Monoclinic Sn2GeSi6C from first principles

Sn2GeSi6C was built from Ge3Si6C (Cm; itself made from Si by substitution) by replacing 66.7% of the Ge by Sn in an ordered pattern.

How was it computed?
r2SCAN: meta-GGA DFT, gave the structure
PET-MAD-S 1.6: machine-learned potential, relaxed for itself

Computing times, on virtual CPUs of a shared AMD EPYC server
Method | k-points | One run
r2SCAN | 8×8×8 | 3 min on 2 CPUs
HSE06 | 8×8×8 | 82 s on 12 CPUs
PET-MAD-S 1.6 | n/a | under 1 s on 1 CPU
One run is the wall time to compute the 10-atom cell from scratch, at fixed geometry with those k-points, plus any analysis of its bands, orbitals and charges, which differs between methods.

The formation energy's elemental references include diamond-cubic C. The density of states is a broadened average over interpolated bands, and can be 20% or more from the value at the Fermi level itself.

What does the calculation predict?
Method | Formation energy (eV/atom) | Volume per atom (Å³) | Bulk modulus (GPa) | Density of states within 0.4 eV of E_F (states/eV per atom)
r2SCAN | 0.304 | 20.84 | n/a | 0.07
PET-MAD-S 1.6 | 0.299 | 20.81 | 82 | n/a

It has no band gap in r2SCAN.

What is known of its stability?
At 0 K, r2SCAN finds no imaginary vibration at the zone centre. In r2SCAN it is unstable against its elements.

Where are the atoms?
Monoclinic, Cm (No. 8), with a = 12.971 Å, b = 3.868 Å, c = 9.563 Å, β = 119.7°
C 2a (0.0159, 0, 0.767)
Si 2a (0.5874, 0, 0.136), 2a (0.3951, 0, 0.106), 2a (0.7977, 0, 0.958), 2a (0.2058, 0, 0.535), 2a (0.3871, 0, 0.345), 2a (0.1882, 0, 0.280)
Ge 2a (0.5892, 0, 0.882)
Sn 2a (0.8287, 0, 0.711), 2a (0.0049, 0, 0.529)